Relaxed structures: AuCuSn2

A uniaxial stress strained AuCuSn2 along [1-100]. Positive strain is tensile. Indices refer to the conventional cell of the ordered crystal (P-6m2). The atoms and the rest of the lattice relaxed, so that the only stress is the imposed one.

AuCuSn2 (P-6m2), -1% uniaxial strain along [1-100], relaxed in PBEsol (VASP):
{"group": "Amm2", "cell": {"a": 10.529, "b": 4.252, "c": 7.254}, "sites": [["Au", "4c", 0.1353, 0, 0.9995], ["Cu", "4c", 0.3841, 0, 0.0004], ["Sn", "2a", 0, 0, 0.664], ["Sn", "2b", 0.5, 0, 0.6654], ["Sn", "4c", 0.2703, 0, 0.3354]]}

AuCuSn2 (P-6m2), -2% uniaxial strain along [1-100], relaxed in PBEsol (VASP):
{"group": "Amm2", "cell": {"a": 10.546, "b": 4.277, "c": 7.181}, "sites": [["Au", "4c", 0.1353, 0, 0.9989], ["Cu", "4c", 0.3841, 0, 0.001], ["Sn", "2a", 0, 0, 0.661], ["Sn", "2b", 0.5, 0, 0.6641], ["Sn", "4c", 0.2704, 0, 0.3375]]}

AuCuSn2 (P-6m2), -3% uniaxial strain along [1-100], relaxed in PBEsol (VASP):
{"group": "Amm2", "cell": {"a": 10.56, "b": 4.306, "c": 7.108}, "sites": [["Au", "4c", 0.1353, 0, 0.9981], ["Cu", "4c", 0.3841, 0, 0.0018], ["Sn", "2a", 0, 0, 0.6575], ["Sn", "2b", 0.5, 0, 0.6628], ["Sn", "4c", 0.2706, 0, 0.34]]}

AuCuSn2 (P-6m2), -3% uniaxial strain along [1-100], other dimensions held, relaxed in PBEsol (VASP):
{"group": "Amm2", "cell": {"a": 10.507, "b": 4.231, "c": 7.108}, "sites": [["Au", "4c", 0.1354, 0, 0.9988], ["Cu", "4c", 0.3843, 0, 0.0011], ["Sn", "2a", 0, 0, 0.6609], ["Sn", "2b", 0.5, 0, 0.6641], ["Sn", "4c", 0.271, 0, 0.3376]]}
